Relaxed structures: K2TaNbO6

In K2TaNbO6, every Ta atom was replaced by Sb or Bi. Each began in the structure of K2TaNbO6, and the atoms and the lattice relaxed within its symmetry.

K2TaNbO6 (Fm-3m), relaxed in PBE (VASP):
{"group": "Fm-3m", "cell": {"a": 8.054}, "sites": [["K", "8c", 0.25, 0.25, 0.25], ["Nb", "4a", 0, 0, 0], ["O", "24e", 0, 0, 0.2499], ["Ta", "4b", 0, 0, 0.5]]}

K2SbNbO6 (Fm-3m), relaxed in PBEsol (GPAW):
{"group": "Fm-3m", "cell": {"a": 7.938}, "sites": [["K", "8c", 0.25, 0.25, 0.25], ["Nb", "4a", 0, 0, 0], ["O", "24e", 0, 0, 0.2493], ["Sb", "4b", 0, 0, 0.5]]}

K2BiNbO6 (Fm-3m), held on the lattice of K2TaNbO6, relaxed in PBE (VASP):
{"group": "Fm-3m", "cell": {"a": 8.054}, "sites": [["Bi", "4b", 0, 0, 0.5], ["K", "8c", 0.25, 0.25, 0.25], ["Nb", "4a", 0, 0, 0], ["O", "24e", 0, 0, 0.243]]}
